Relaxed structures: Cu2ZnSnSe4

In Cu2ZnSnSe4, one Cu atom in 10 was replaced by Li, In or Bi. All runs used one cell of 40 atoms, in which the atoms and the lattice relaxed.

Cu2ZnSnSe4 (I-42m), relaxed in N12 (VASP):
{"group": "I-42m", "cell": {"a": 5.675, "c": 11.4}, "sites": [["Cu", "4d", 0, 0.5, 0.25], ["Se", "8i", 0.2416, 0.2416, 0.866], ["Sn", "2b", 0, 0, 0.5], ["Zn", "2a", 0, 0, 0]]}

Cu2ZnSnSe4 (I-42m), relaxed in PBE0 (our DFT code):
{"group": "I-42m", "cell": {"a": 5.705, "c": 11.497}, "sites": [["Cu", "4d", 0, 0.5, 0.25], ["Se", "8i", 0.2442, 0.2442, 0.8683], ["Sn", "2b", 0, 0, 0.5], ["Zn", "2a", 0, 0, 0]]}

Li substituting for Cu in Cu2ZnSnSe4 (I-42m), 1 in 10, relaxed in r2SCAN (our DFT code):
{"group": "I-4", "cell": {"a": 12.727, "c": 11.468}, "sites": [["Cu", "2b", 0, 0, 0.5], ["Cu", "8g", 0.0994, 0.6995, 0.0003], ["Cu", "8g", 0.1011, 0.6999, 0.5001], ["Li", "2a", 0, 0, 0], ["Se", "8g", 0.0464, 0.8442, 0.8785], ["Se", "8g", 0.0485, 0.3549, 0.1166], ["Se", "8g", 0.0509, 0.3456, 0.6144], ["Se", "8g", 0.0553, 0.8515, 0.385], ["Se", "8g", 0.2439, 0.2471, 0.884], ["Sn", "2d", 0, 0.5, 0.75], ["Sn", "8g", 0.1004, 0.2008, 0.2519], ["Zn", "2c", 0, 0.5, 0.25], ["Zn", "8g", 0.0999, 0.2012, 0.7474]]}

Li substituting for Cu in Cu2ZnSnSe4 (I-42m), 1 in 10, relaxed in PBEsol (our DFT code):
{"group": "I-4", "cell": {"a": 12.666, "c": 11.365}, "sites": [["Cu", "2b", 0, 0, 0.5], ["Cu", "8g", 0.0994, 0.6988, 0.0005], ["Cu", "8g", 0.1015, 0.7002, 0.5], ["Li", "2a", 0, 0, 0], ["Se", "8g", 0.0454, 0.843, 0.8804], ["Se", "8g", 0.0484, 0.3561, 0.1146], ["Se", "8g", 0.0508, 0.3444, 0.6123], ["Se", "8g", 0.0565, 0.852, 0.3869], ["Se", "8g", 0.243, 0.2466, 0.8859], ["Sn", "2d", 0, 0.5, 0.75], ["Sn", "8g", 0.1003, 0.2006, 0.2518], ["Zn", "2c", 0, 0.5, 0.25], ["Zn", "8g", 0.0998, 0.2014, 0.7475]]}

Li substituting for Cu in Cu2ZnSnSe4 (I-42m), 1 in 10, relaxed in N12 (VASP):
{"group": "I-4", "cell": {"a": 12.698, "c": 11.441}, "sites": [["Cu", "2b", 0, 0, 0.5], ["Cu", "8g", 0.0995, 0.6993, 0.0003], ["Cu", "8g", 0.1011, 0.7, 0.5], ["Li", "2a", 0, 0, 0], ["Se", "8g", 0.0465, 0.8441, 0.8786], ["Se", "8g", 0.0487, 0.3546, 0.1167], ["Se", "8g", 0.0507, 0.3457, 0.6147], ["Se", "8g", 0.0551, 0.8515, 0.3847], ["Se", "8g", 0.2443, 0.2472, 0.8839], ["Sn", "2d", 0, 0.5, 0.75], ["Sn", "8g", 0.1004, 0.2006, 0.2517], ["Zn", "2c", 0, 0.5, 0.25], ["Zn", "8g", 0.0999, 0.2012, 0.7478]]}

Li substituting for Cu in Cu2ZnSnSe4 (I-42m), 1 in 10, relaxed in r2SCAN+SOC (our DFT code):
{"group": "I-4", "cell": {"a": 12.73, "c": 11.471}, "sites": [["Cu", "2b", 0, 0, 0.5], ["Cu", "8g", 0.0995, 0.6993, 0.0004], ["Cu", "8g", 0.1012, 0.7, 0.5001], ["Li", "2a", 0, 0, 0], ["Se", "8g", 0.0463, 0.8439, 0.8786], ["Se", "8g", 0.0485, 0.355, 0.1165], ["Se", "8g", 0.0508, 0.3455, 0.6143], ["Se", "8g", 0.0554, 0.8516, 0.385], ["Se", "8g", 0.2438, 0.2471, 0.884], ["Sn", "2d", 0, 0.5, 0.75], ["Sn", "8g", 0.1004, 0.2007, 0.2519], ["Zn", "2c", 0, 0.5, 0.25], ["Zn", "8g", 0.0998, 0.2012, 0.7475]]}

Li substituting for Cu in Cu2ZnSnSe4 (I-42m), 1 in 10, relaxed in PBE0 (our DFT code):
{"group": "I-4", "cell": {"a": 12.764, "c": 11.542}, "sites": [["Cu", "2b", 0, 0, 0.5], ["Cu", "8g", 0.0991, 0.7001, 0.9999], ["Cu", "8g", 0.1009, 0.6997, 0.5003], ["Li", "2a", 0, 0, 0], ["Se", "8g", 0.0476, 0.8463, 0.8772], ["Se", "8g", 0.049, 0.3532, 0.1191], ["Se", "8g", 0.0508, 0.3472, 0.6173], ["Se", "8g", 0.0535, 0.8508, 0.3826], ["Se", "8g", 0.2455, 0.2477, 0.8818], ["Sn", "2d", 0, 0.5, 0.75], ["Sn", "8g", 0.1005, 0.2008, 0.2519], ["Zn", "2c", 0, 0.5, 0.25], ["Zn", "8g", 0.0999, 0.2007, 0.7478]]}

Li substituting for Cu in Cu2ZnSnSe4 (I-42m), 1 in 10, relaxed in HSE06 (our DFT code):
{"group": "I-4", "cell": {"a": 12.777, "c": 11.548}, "sites": [["Cu", "2b", 0, 0, 0.5], ["Cu", "8g", 0.0992, 0.7001, 0.9999], ["Cu", "8g", 0.1009, 0.6997, 0.5003], ["Li", "2a", 0, 0, 0], ["Se", "8g", 0.0476, 0.8462, 0.8773], ["Se", "8g", 0.049, 0.3532, 0.1189], ["Se", "8g", 0.0508, 0.3472, 0.6171], ["Se", "8g", 0.0535, 0.8508, 0.3827], ["Se", "8g", 0.2456, 0.2477, 0.882], ["Sn", "2d", 0, 0.5, 0.75], ["Sn", "8g", 0.1005, 0.2008, 0.2518], ["Zn", "2c", 0, 0.5, 0.25], ["Zn", "8g", 0.0999, 0.2008, 0.7478]]}

In substituting for Cu in Cu2ZnSnSe4 (I-42m), 1 in 10, relaxed in r2SCAN (our DFT code):
{"group": "I-4", "cell": {"a": 12.901, "c": 11.463}, "sites": [["Cu", "2b", 0, 0, 0.5], ["Cu", "8g", 0.0997, 0.696, 0.0048], ["Cu", "8g", 0.0998, 0.6994, 0.5005], ["In", "2a", 0, 0, 0], ["Se", "8g", 0.0437, 0.836, 0.8755], ["Se", "8g", 0.0479, 0.3606, 0.1139], ["Se", "8g", 0.0518, 0.3449, 0.6157], ["Se", "8g", 0.0592, 0.8526, 0.3891], ["Se", "8g", 0.2427, 0.2476, 0.887], ["Sn", "2d", 0, 0.5, 0.75], ["Sn", "8g", 0.0963, 0.2067, 0.2552], ["Zn", "2c", 0, 0.5, 0.25], ["Zn", "8g", 0.1086, 0.2025, 0.7444]]}

In substituting for Cu in Cu2ZnSnSe4 (I-42m), 1 in 10, relaxed in PBEsol (our DFT code):
{"group": "I-4", "cell": {"a": 12.828, "c": 11.354}, "sites": [["Cu", "2b", 0, 0, 0.5], ["Cu", "8g", 0.0995, 0.6993, 0.5007], ["Cu", "8g", 0.0999, 0.6964, 0.0047], ["In", "2a", 0, 0, 0], ["Se", "8g", 0.0439, 0.8346, 0.8755], ["Se", "8g", 0.0476, 0.3612, 0.1121], ["Se", "8g", 0.0522, 0.344, 0.6135], ["Se", "8g", 0.0596, 0.8527, 0.3911], ["Se", "8g", 0.2417, 0.2475, 0.8887], ["Sn", "2d", 0, 0.5, 0.75], ["Sn", "8g", 0.0964, 0.2071, 0.2554], ["Zn", "2c", 0, 0.5, 0.25], ["Zn", "8g", 0.1085, 0.2023, 0.7441]]}

In substituting for Cu in Cu2ZnSnSe4 (I-42m), 1 in 10, relaxed in N12 (VASP):
{"group": "I-4", "cell": {"a": 12.859, "c": 11.434}, "sites": [["Cu", "2b", 0, 0, 0.5], ["Cu", "8g", 0.0997, 0.6994, 0.5004], ["Cu", "8g", 0.0999, 0.696, 0.0051], ["In", "2a", 0, 0, 0], ["Se", "8g", 0.0441, 0.8366, 0.8756], ["Se", "8g", 0.048, 0.36, 0.1144], ["Se", "8g", 0.0518, 0.3454, 0.616], ["Se", "8g", 0.0586, 0.8523, 0.3886], ["Se", "8g", 0.2433, 0.2479, 0.8865], ["Sn", "2d", 0, 0.5, 0.75], ["Sn", "8g", 0.0963, 0.2065, 0.2549], ["Zn", "2c", 0, 0.5, 0.25], ["Zn", "8g", 0.1085, 0.2025, 0.7445]]}

In substituting for Cu in Cu2ZnSnSe4 (I-42m), 1 in 10, relaxed in r2SCAN+SOC (our DFT code):
{"group": "I-4", "cell": {"a": 12.9, "c": 11.463}, "sites": [["Cu", "2b", 0, 0, 0.5], ["Cu", "8g", 0.0997, 0.696, 0.0046], ["Cu", "8g", 0.0998, 0.6993, 0.5006], ["In", "2a", 0, 0, 0], ["Se", "8g", 0.0436, 0.8361, 0.8755], ["Se", "8g", 0.0479, 0.3606, 0.1139], ["Se", "8g", 0.0518, 0.345, 0.6158], ["Se", "8g", 0.0593, 0.8525, 0.3892], ["Se", "8g", 0.2428, 0.2475, 0.8871], ["Sn", "2d", 0, 0.5, 0.75], ["Sn", "8g", 0.0962, 0.2067, 0.2552], ["Zn", "2c", 0, 0.5, 0.25], ["Zn", "8g", 0.1086, 0.2025, 0.7445]]}

In substituting for Cu in Cu2ZnSnSe4 (I-42m), 1 in 10, relaxed in HSE06 (our DFT code):
{"group": "I-4", "cell": {"a": 12.945, "c": 11.553}, "sites": [["Cu", "2b", 0, 0, 0.5], ["Cu", "8g", 0.0992, 0.6995, 0.5005], ["Cu", "8g", 0.0998, 0.6964, 0.0048], ["In", "2a", 0, 0, 0], ["Se", "8g", 0.0447, 0.8388, 0.8746], ["Se", "8g", 0.0484, 0.3588, 0.1167], ["Se", "8g", 0.0517, 0.3466, 0.6185], ["Se", "8g", 0.0575, 0.8519, 0.3858], ["Se", "8g", 0.2442, 0.2483, 0.8848], ["Sn", "2d", 0, 0.5, 0.75], ["Sn", "8g", 0.0966, 0.2066, 0.2549], ["Zn", "2c", 0, 0.5, 0.25], ["Zn", "8g", 0.1087, 0.2025, 0.7449]]}

Bi substituting for Cu in Cu2ZnSnSe4 (I-42m), 1 in 10, relaxed in r2SCAN (our DFT code):
{"group": "I-4", "cell": {"a": 12.942, "c": 11.527}, "sites": [["Bi", "2a", 0, 0, 0], ["Cu", "2b", 0, 0, 0.5], ["Cu", "8g", 0.0987, 0.6942, 0.0061], ["Cu", "8g", 0.1022, 0.6993, 0.4994], ["Se", "8g", 0.0488, 0.3593, 0.116], ["Se", "8g", 0.0488, 0.8249, 0.8645], ["Se", "8g", 0.0494, 0.3463, 0.6127], ["Se", "8g", 0.0598, 0.8527, 0.3904], ["Se", "8g", 0.2397, 0.2449, 0.8876], ["Sn", "2d", 0, 0.5, 0.75], ["Sn", "8g", 0.098, 0.2083, 0.2602], ["Zn", "2c", 0, 0.5, 0.25], ["Zn", "8g", 0.108, 0.2047, 0.7399]]}

Bi substituting for Cu in Cu2ZnSnSe4 (I-42m), 1 in 10, relaxed in PBEsol (our DFT code):
{"group": "I-4", "cell": {"a": 12.871, "c": 11.404}, "sites": [["Bi", "2a", 0, 0, 0], ["Cu", "2b", 0, 0, 0.5], ["Cu", "8g", 0.0992, 0.694, 0.007], ["Cu", "8g", 0.1019, 0.6995, 0.4994], ["Se", "8g", 0.0486, 0.823, 0.8654], ["Se", "8g", 0.0488, 0.3601, 0.1143], ["Se", "8g", 0.0498, 0.3452, 0.6106], ["Se", "8g", 0.0601, 0.8531, 0.392], ["Se", "8g", 0.2392, 0.2453, 0.8891], ["Sn", "2d", 0, 0.5, 0.75], ["Sn", "8g", 0.0979, 0.2081, 0.2597], ["Zn", "2c", 0, 0.5, 0.25], ["Zn", "8g", 0.1081, 0.2046, 0.7399]]}

Bi substituting for Cu in Cu2ZnSnSe4 (I-42m), 1 in 10, relaxed in N12 (VASP):
{"group": "I-4", "cell": {"a": 12.898, "c": 11.506}, "sites": [["Bi", "2a", 0, 0, 0], ["Cu", "2b", 0, 0, 0.5], ["Cu", "8g", 0.0991, 0.6937, 0.0066], ["Cu", "8g", 0.1017, 0.6994, 0.4994], ["Se", "8g", 0.0489, 0.8256, 0.865], ["Se", "8g", 0.0489, 0.3589, 0.1165], ["Se", "8g", 0.0496, 0.3465, 0.6135], ["Se", "8g", 0.0587, 0.8524, 0.3896], ["Se", "8g", 0.2405, 0.2455, 0.8873], ["Sn", "2d", 0, 0.5, 0.75], ["Sn", "8g", 0.0983, 0.208, 0.2594], ["Zn", "2c", 0, 0.5, 0.25], ["Zn", "8g", 0.1082, 0.2043, 0.7404]]}

Bi substituting for Cu in Cu2ZnSnSe4 (I-42m), 1 in 10, relaxed in r2SCAN+SOC (our DFT code):
{"group": "I-4", "cell": {"a": 12.861, "c": 11.636}, "sites": [["Bi", "2a", 0, 0, 0], ["Cu", "2b", 0, 0, 0.5], ["Cu", "8g", 0.0974, 0.6972, 0.0032], ["Cu", "8g", 0.1035, 0.6974, 0.5001], ["Se", "8g", 0.0485, 0.3557, 0.1185], ["Se", "8g", 0.0497, 0.3475, 0.6103], ["Se", "8g", 0.0522, 0.8252, 0.8567], ["Se", "8g", 0.0572, 0.8507, 0.3906], ["Se", "8g", 0.2353, 0.2419, 0.8884], ["Sn", "2d", 0, 0.5, 0.75], ["Sn", "8g", 0.102, 0.2094, 0.2644], ["Zn", "2c", 0, 0.5, 0.25], ["Zn", "8g", 0.1052, 0.2037, 0.7369]]}

Bi substituting for Cu in Cu2ZnSnSe4 (I-42m), 1 in 10, relaxed in HSE06 (our DFT code):
{"group": "I-4", "cell": {"a": 12.954, "c": 11.671}, "sites": [["Bi", "2a", 0, 0, 0], ["Cu", "2b", 0, 0, 0.5], ["Cu", "8g", 0.0974, 0.6969, 0.0041], ["Cu", "8g", 0.1021, 0.6981, 0.5006], ["Se", "8g", 0.049, 0.3565, 0.1196], ["Se", "8g", 0.05, 0.8302, 0.8607], ["Se", "8g", 0.0502, 0.3485, 0.6153], ["Se", "8g", 0.057, 0.8508, 0.3882], ["Se", "8g", 0.2392, 0.2439, 0.8861], ["Sn", "2d", 0, 0.5, 0.75], ["Sn", "8g", 0.0995, 0.2093, 0.2621], ["Zn", "2c", 0, 0.5, 0.25], ["Zn", "8g", 0.108, 0.2037, 0.7388]]}
